Relaxed structures: Ti3CN2

Films of Ti3CN2 with (010) faces were cut to different thicknesses. Each has the bulk's composition, and bare surfaces. The in-plane lattice was held at the bulk's, and all atoms relaxed.

The (010) surface of Ti3CN2 (Immm), 4.2 Å film, relaxed in PBEsol (Quantum ESPRESSO):
12
Lattice="2.9919 0 0 0 8.9959 0 0 0 15.1136" pbc="T T F"
C 0 4.498 6.431
N 0 1.472 6.496
N 0 7.524 6.496
Ti 1.496 0 6.613
Ti 1.496 3 6.581
Ti 1.496 5.996 6.581
Ti 0 1.498 8.533
Ti 0 4.498 8.501
Ti 0 7.497 8.533
N 1.496 3.026 8.617
N 1.496 5.97 8.617
C 1.496 0 8.682

The (010) surface of Ti3CN2 (Immm), 6.3 Å film, relaxed in PBEsol (Quantum ESPRESSO):
18
Lattice="2.9919 0 0 0 8.9959 0 0 0 17.2272" pbc="T T F"
C 0 4.498 6.438
N 0 1.471 6.47
N 0 7.524 6.47
Ti 1.496 0 6.604
Ti 1.496 2.999 6.613
Ti 1.496 5.997 6.613
C 1.496 0 8.614
Ti 0 1.498 8.614
N 1.496 3.009 8.614
Ti 0 4.498 8.614
N 1.496 5.987 8.614
Ti 0 7.497 8.614
Ti 1.496 0 10.624
Ti 1.496 2.999 10.614
Ti 1.496 5.997 10.614
N 0 1.471 10.758
C 0 4.498 10.789
N 0 7.524 10.758

The (010) surface of Ti3CN2 (Immm), 8.5 Å film, relaxed in PBEsol (Quantum ESPRESSO):
24
Lattice="2.9919 0 0 0 8.9959 0 0 0 19.3408" pbc="T T F"
C 0 4.498 6.437
N 0 1.475 6.493
N 0 7.521 6.493
Ti 1.496 0 6.62
Ti 1.496 3.001 6.611
Ti 1.496 5.995 6.611
C 1.496 0 8.6
N 1.496 3.003 8.571
Ti 0 4.498 8.636
N 1.496 5.993 8.571
Ti 0 1.483 8.664
Ti 0 7.513 8.664
Ti 1.496 0 10.705
Ti 1.496 3.015 10.677
C 0 4.498 10.741
Ti 1.496 5.981 10.677
N 0 1.495 10.77
N 0 7.501 10.77
Ti 0 1.497 12.73
Ti 0 4.498 12.721
Ti 0 7.499 12.73
N 1.496 3.023 12.848
N 1.496 5.973 12.848
C 1.496 0 12.903
